Relaxed structures: Nb2SSe3

One point defect at a time was put into Nb2SSe3: S-on-Se antisite (site 1 of 3); Se vacancy (site 2 of 3); H interstitial. The perfect cell has 36 atoms. Its lattice was held, and the atoms relaxed.

A neutral S-on-Se antisite (site 1 of 3) in Nb2SSe3 (P-6m2), 36-atom cell, relaxed in PBE+D3(BJ):
{"group": "P31m", "cell": {"a": 5.885, "c": 24.78}, "sites": [["Nb", "1a", 0, 0, 0.0005], ["Nb", "1a", 0, 0, 0.4992], ["Nb", "2b", "1/3", "2/3", 0.0004], ["Nb", "2b", "1/3", "2/3", 0.4993], ["Nb", "3c", 0, 0.3293, 0.2456], ["Nb", "3c", 0, 0.3333, 0.7557], ["S", "1a", 0, 0, 0.1833], ["S", "1a", 0, 0, 0.308], ["S", "1a", 0, 0, 0.8162], ["S", "2b", "1/3", "2/3", 0.1854], ["S", "2b", "1/3", "2/3", 0.8162], ["Se", "1a", 0, 0, 0.6864], ["Se", "2b", "1/3", "2/3", 0.3146], ["Se", "2b", "1/3", "2/3", 0.6864], ["Se", "3c", 0, 0.3332, 0.431], ["Se", "3c", 0, 0.3333, 0.9322], ["Se", "3c", 0, 0.3333, 0.5675], ["Se", "3c", 0, 0.3334, 0.0687]]}

A neutral Se vacancy (site 2 of 3) in Nb2SSe3 (P-6m2), 36-atom cell, relaxed in PBE+D3(BJ):
{"group": "P31m", "cell": {"a": 5.885, "c": 24.78}, "sites": [["Nb", "1a", 0, 0, 0.2423], ["Nb", "1a", 0, 0, 0.7569], ["Nb", "2b", "1/3", "2/3", 0.2433], ["Nb", "2b", "1/3", "2/3", 0.7561], ["Nb", "3c", 0, 0.6226, 0.9981], ["Nb", "3c", 0, 0.6667, 0.4997], ["S", "3c", 0, 0.6663, 0.1824], ["S", "3c", 0, 0.6666, 0.817], ["Se", "1a", 0, 0, 0.4314], ["Se", "1a", 0, 0, 0.568], ["Se", "1a", 0, 0, 0.9523], ["Se", "2b", "1/3", "2/3", 0.0698], ["Se", "2b", "1/3", "2/3", 0.4314], ["Se", "2b", "1/3", "2/3", 0.568], ["Se", "2b", "1/3", "2/3", 0.9269], ["Se", "3c", 0, 0.6672, 0.3123], ["Se", "3c", 0, 0.6673, 0.6872]]}

A neutral H interstitial in Nb2SSe3 (P-6m2), 36-atom cell, relaxed in PBE+D3(BJ):
{"group": "P-62m", "cell": {"a": 5.885, "c": 24.78}, "sites": [["H", "1a", 0, 0, 0], ["Nb", "3f", 0, 0.3254, 0], ["Nb", "3g", 0, 0.3334, 0.5], ["Nb", "6i", 0, 0.6667, 0.2564], ["S", "6i", 0, 0.3333, 0.3168], ["Se", "6i", 0, 0.333, 0.1871], ["Se", "6i", 0, 0.659, 0.0689], ["Se", "6i", 0, 0.6667, 0.4318]]}
